Relaxed structures: Sc7Ge2Te2

Films of Sc7Ge2Te2 with (010) faces were cut to different thicknesses. Each has the bulk's composition, and bare surfaces. Indices refer to the conventional cell of the ordered crystal (Imm2). The in-plane lattice was held at the bulk's, and all atoms relaxed.

Sc7Ge2Te2 (Imm2), relaxed in r2SCAN+rVV10:
{"group": "Imm2", "cell": {"a": 3.99, "b": 13.837, "c": 8.831}, "sites": [["Ge", "4d", 0, 0.2339, 0.9235], ["Sc", "2a", 0, 0, 0.9999], ["Sc", "4d", 0, 0.1298, 0.4027], ["Sc", "4d", 0, 0.3158, 0.6163], ["Sc", "4d", 0, 0.3494, 0.2434], ["Te", "2a", 0, 0, 0.6604], ["Te", "2b", 0, 0.5, 0.7599]]}

The (010) surface of Sc7Ge2Te2 (Imm2), 6.9 Å film, relaxed in r2SCAN:
11
Lattice="4.0018 0 0 0 8.8678 0 0 0 19.3714" pbc="T T F"
Ge 2.001 3.785 6.847
Sc 0 5.484 6.999
Sc 0 2.214 7.705
Sc 2.001 7.973 7.93
Te 2.001 1.364 9.686
Sc 2.001 4.404 9.686
Te 0 6.682 9.686
Sc 2.001 7.973 11.442
Sc 0 2.214 11.667
Sc 0 5.484 12.373
Ge 2.001 3.785 12.524

The (010) surface of Sc7Ge2Te2 (Imm2), 6.9 Å film, relaxed in PBEsol:
11
Lattice="3.9727 0 0 0 8.7409 0 0 0 19.3714" pbc="T T F"
Ge 1.986 3.726 6.885
Sc 0 5.418 7.031
Sc 0 2.15 7.726
Sc 1.986 7.862 7.937
Te 1.986 1.358 9.686
Sc 1.986 4.353 9.686
Te 0 6.603 9.686
Sc 1.986 7.862 11.435
Sc 0 2.15 11.645
Sc 0 5.418 12.34
Ge 1.986 3.726 12.486

The (010) surface of Sc7Ge2Te2 (Imm2), 6.9 Å film, relaxed in r2SCAN+rVV10:
11
Lattice="3.9899 0 0 0 8.8329 0 0 0 19.3714" pbc="T T F"
Ge 1.995 3.768 6.856
Sc 0 5.469 6.998
Sc 0 2.193 7.705
Sc 1.995 7.947 7.929
Te 1.995 1.362 9.686
Sc 1.995 4.389 9.686
Te 0 6.657 9.686
Sc 1.995 7.947 11.442
Sc 0 2.193 11.667
Sc 0 5.469 12.374
Ge 1.995 3.768 12.515

The (010) surface of Sc7Ge2Te2 (Imm2), 13.7 Å film, relaxed in r2SCAN:
22
Lattice="4.0018 0 0 0 8.8678 0 0 0 26.2226" pbc="T T F"
Ge 2.001 3.831 6.931
Sc 0 5.543 6.876
Sc 0 2.258 7.794
Sc 2.001 8.086 7.831
Te 0 6.698 9.526
Te 2.001 1.38 9.731
Sc 2.001 4.428 9.745
Sc 2.001 7.907 11.404
Sc 0 2.113 11.784
Sc 0 5.406 12.17
Ge 2.001 3.71 12.95
Ge 0 8.144 13.273
Sc 2.001 0.972 14.052
Sc 2.001 6.547 14.439
Sc 0 3.474 14.819
Te 0 5.814 16.492
Sc 0 8.862 16.478
Te 2.001 2.264 16.697
Sc 0 3.652 18.392
Sc 2.001 6.692 18.429
Sc 2.001 1.109 19.347
Ge 0 8.265 19.291

The (010) surface of Sc7Ge2Te2 (Imm2), 13.7 Å film, relaxed in PBEsol:
22
Lattice="3.9727 0 0 0 8.7409 0 0 0 26.2226" pbc="T T F"
Ge 1.986 3.763 6.994
Sc 0 5.471 6.952
Sc 0 2.202 7.861
Sc 1.986 7.971 7.89
Te 0 6.61 9.569
Te 1.986 1.373 9.781
Sc 1.986 4.37 9.774
Sc 1.986 7.793 11.427
Sc 0 2.066 11.801
Sc 0 5.344 12.183
Ge 1.986 3.664 12.933
Ge 0 8.035 13.29
Sc 1.986 0.974 14.04
Sc 1.986 6.436 14.422
Sc 0 3.422 14.796
Sc 0 0 16.448
Te 0 5.743 16.441
Te 1.986 2.24 16.654
Sc 0 3.601 18.333
Sc 1.986 6.572 18.361
Ge 0 8.134 19.229
Sc 1.986 1.1 19.27

The (010) surface of Sc7Ge2Te2 (Imm2), 13.7 Å film, relaxed in r2SCAN+rVV10:
22
Lattice="3.9899 0 0 0 8.8329 0 0 0 26.2226" pbc="T T F"
Ge 1.995 3.814 6.95
Sc 0 5.528 6.881
Sc 0 2.239 7.806
Sc 1.995 8.062 7.834
Te 0 6.674 9.531
Te 1.995 1.376 9.744
Sc 1.995 4.41 9.756
Sc 1.995 7.873 11.404
Sc 0 2.099 11.788
Sc 0 5.388 12.169
Ge 1.995 3.697 12.951
Ge 0 8.114 13.272
Sc 1.995 0.971 14.053
Sc 1.995 6.516 14.435
Sc 0 3.457 14.819
Te 0 5.792 16.478
Sc 0 8.827 16.466
Te 1.995 2.258 16.692
Sc 0 3.646 18.388
Sc 1.995 6.656 18.417
Sc 1.995 1.111 19.342
Ge 0 8.23 19.273

The (010) surface of Sc7Ge2Te2 (Imm2), 20.6 Å film, relaxed in r2SCAN:
33
Lattice="4.0018 0 0 0 8.8678 0 0 0 33.0738" pbc="T T F"
Sc 0 5.567 6.83
Ge 2.001 3.856 6.881
Sc 0 2.287 7.75
Sc 2.001 8.101 7.789
Te 0 6.72 9.483
Te 2.001 1.397 9.678
Sc 2.001 4.452 9.696
Sc 2.001 7.926 11.363
Sc 0 2.127 11.733
Sc 0 5.432 12.121
Ge 2.001 3.732 12.87
Ge 0 8.144 13.246
Sc 2.001 0.975 13.976
Sc 2.001 6.561 14.436
Sc 0 3.534 14.741
Te 2.001 2.253 16.537
Te 0 5.825 16.537
Sc 0 8.821 16.537
Sc 0 3.534 18.332
Sc 2.001 6.561 18.637
Sc 2.001 0.975 19.098
Ge 0 8.144 19.828
Ge 2.001 3.732 20.204
Sc 0 5.432 20.953
Sc 0 2.127 21.341
Sc 2.001 7.926 21.711
Te 2.001 1.397 23.395
Sc 2.001 4.452 23.377
Te 0 6.72 23.59
Sc 0 2.287 25.324
Sc 2.001 8.101 25.285
Ge 2.001 3.856 26.192
Sc 0 5.567 26.244

The (010) surface of Sc7Ge2Te2 (Imm2), 20.6 Å film, relaxed in PBEsol:
33
Lattice="3.9727 0 0 0 8.7409 0 0 0 33.0738" pbc="T T F"
Sc 0 5.496 6.949
Ge 1.986 3.791 6.992
Sc 0 2.229 7.859
Sc 1.986 7.985 7.89
Te 0 6.632 9.571
Te 1.986 1.388 9.771
Sc 1.986 4.392 9.772
Sc 1.986 7.81 11.433
Sc 0 2.081 11.788
Sc 0 5.366 12.177
Ge 1.986 3.683 12.899
Ge 0 8.026 13.312
Sc 1.986 0.973 14.004
Sc 1.986 6.447 14.47
Sc 0 3.484 14.764
Te 1.986 2.229 16.537
Te 0 5.751 16.537
Sc 0 8.709 16.537
Sc 0 3.484 18.309
Sc 1.986 6.447 18.603
Sc 1.986 0.973 19.07
Ge 0 8.026 19.762
Ge 1.986 3.683 20.175
Sc 0 5.366 20.897
Sc 0 2.081 21.286
Sc 1.986 7.81 21.641
Te 1.986 1.388 23.303
Sc 1.986 4.392 23.302
Te 0 6.632 23.503
Sc 0 2.229 25.215
Sc 1.986 7.985 25.184
Ge 1.986 3.791 26.082
Sc 0 5.496 26.125

The (010) surface of Sc7Ge2Te2 (Imm2), 20.6 Å film, relaxed in r2SCAN+rVV10:
33
Lattice="3.9899 0 0 0 8.8329 0 0 0 33.0738" pbc="T T F"
Sc 0 5.552 6.845
Ge 1.995 3.84 6.912
Sc 0 2.267 7.772
Sc 1.995 8.077 7.803
Te 0 6.697 9.499
Te 1.995 1.393 9.702
Sc 1.995 4.434 9.72
Sc 1.995 7.892 11.374
Sc 0 2.114 11.746
Sc 0 5.414 12.13
Ge 1.995 3.719 12.88
Ge 0 8.11 13.258
Sc 1.995 0.973 13.984
Sc 1.995 6.527 14.444
Sc 0 3.521 14.749
Te 1.995 2.247 16.537
Te 0 5.804 16.537
Sc 0 8.788 16.537
Sc 0 3.521 18.325
Sc 1.995 6.527 18.63
Sc 1.995 0.973 19.09
Ge 0 8.11 19.816
Ge 1.995 3.719 20.194
Sc 0 5.414 20.944
Sc 0 2.114 21.327
Sc 1.995 7.892 21.7
Te 1.995 1.393 23.372
Sc 1.995 4.434 23.354
Te 0 6.697 23.575
Sc 0 2.267 25.302
Sc 1.995 8.077 25.271
Ge 1.995 3.84 26.162
Sc 0 5.552 26.229
